Relaxed structures: CuBiSbCl

In CuBiSbCl at 1 GPa, every Cu atom was replaced by Li, Ag or Au. Each began in the structure of CuBiSbCl, and the atoms and the lattice relaxed at 1 GPa within its symmetry.

LiBiSbCl (R3m), at 1 GPa, relaxed in PBE (GPAW):
{"group": "R3m", "cell": {"a": 4.105, "c": 26.363}, "sites": [["Bi", "3a", 0, 0, 0.5055], ["Cl", "3a", 0, 0, 0.6469], ["Li", "3a", 0, 0, 0.9903], ["Sb", "3a", 0, 0, 0.1072]]}

AgBiSbCl (R3m), at 1 GPa, relaxed in PBE (GPAW):
{"group": "R3m", "cell": {"a": 4.206, "c": 26.318}, "sites": [["Ag", "3a", 0, 0, 0.0045], ["Bi", "3a", 0, 0, 0.5042], ["Cl", "3a", 0, 0, 0.6341], ["Sb", "3a", 0, 0, 0.1073]]}

AuBiSbCl (R3m), at 1 GPa, relaxed in PBE (GPAW):
{"group": "R3m", "cell": {"a": 4.197, "c": 26.211}, "sites": [["Au", "3a", 0, 0, 0.0088], ["Bi", "3a", 0, 0, 0.5039], ["Cl", "3a", 0, 0, 0.6304], ["Sb", "3a", 0, 0, 0.1068]]}
